Tetragonal CuHg2AlTe4 from first principles

CuHg2AlTe4 was built from CuHg2AlS4 (I-4) by replacing S by Te.

Method
The geometry is from r2SCAN (our DFT code, 500 eV cutoff) under symmetry constraints. Single-point runs followed with G0W0@HSE06 (VASP).

Computing times, on virtual CPUs of a shared AMD EPYC server
Method | k-points | One run
r2SCAN (our DFT code) | 7×7×7 | 3.1 min on 1 CPU
mBEEF (VASP) | 7×7×7 | not given
r2SCAN+D3(BJ)-ATM (our DFT code) | 7×7×7 | 1.8 min on 1 CPU
B1WC (VASP) | 4×4×4 | not given
HSE06 (our DFT code) | 3×3×3 | 68 s on 2 CPUs
G0W0@HSE06 (VASP) | 2×2×2 | not given
evGW@r2SCAN (VASP) | 2×2×2 | not given
One run is the wall time to compute the 8-atom cell from scratch, at fixed geometry with those k-points, plus any analysis of its bands, orbitals and charges, which differs between methods. Semilocal runs correct the energies, forces and stresses of HSE06 (our DFT code) for a coarse k-mesh, and a single run's time leaves them out.

The G0W0@HSE06 gap is rough, as its basis and k-mesh aren't fully converged. Spin-orbit coupling is left out of the properties listed below, though the crystal holds Hg and Te. For the thermal conductivity, force constants were fitted to randomly displaced supercells, with k-meshes of their own, for the phonons' Boltzmann equation with three-phonon, four-phonon and isotope scattering. The crystal is perfect, ordered and at its 0 K volume, and conduction and scattering by electrons are left out. With r2SCAN or PBEsol, half of about 90 measured crystals came within a fifth and nine in ten within a factor of 2, not counting the softest and most anharmonic, for which no value is given. Heat that tunnels between modes is added, by Wigner's formula. Where a gap was too narrow for Born charges, long-range dipole forces are left out, which in tests changed a value by up to about 10%. A learned potential lacks long-range dipole forces, and is typically 10 to 25% from DFT.

Structure
The crystal is tetragonal (I-4). Its primitive cell in POSCAR format:
CuHg2AlTe4
1.0
-3.1604 3.1604 6.2303
3.1604 -3.1604 6.2303
3.1604 3.1604 -6.2303
Al Te Cu Hg
1 4 1 2
Direct
0.75 0.25 0.5
0.6606 0.1242 0.0293
0.8758 0.9051 0.5364
0.0949 0.6313 0.9707
0.3687 0.3394 0.4636
0 0 0
0.5 0.5 0
0.25 0.75 0.5

Properties
Method | Band gap (eV) | Formation energy (eV/atom) | Volume per atom (Å³) | Mean lattice thermal conductivity at 300 K (W/(m K))
r2SCAN | 0.44 | −0.316 | 31.11 | 1.322
G0W0@HSE06 | 0.98 | n/a | n/a | n/a

In r2SCAN the gap is direct; the valence edge is mainly Te p and Cu d; the conduction edge is mainly Hg s and Te s. With a new fit of force constants to other supercells, with denser k-meshes, and a denser mesh of phonons, r2SCAN gives a mean lattice thermal conductivity at 300 K of 1.429 W/(m K). evGW@r2SCAN tends to overestimate gaps. The self-consistent evGW@r2SCAN in the program VASP gives a band gap of 0.72 eV. rVV10 in the program VASP disagrees on the band gap, giving 0.00 eV. Local-orbital optB88-vdW in the program CP2K disagrees on the band gap, giving 0.06 eV.

Stability
At 0 K, r2SCAN finds no imaginary vibration at the zone centre.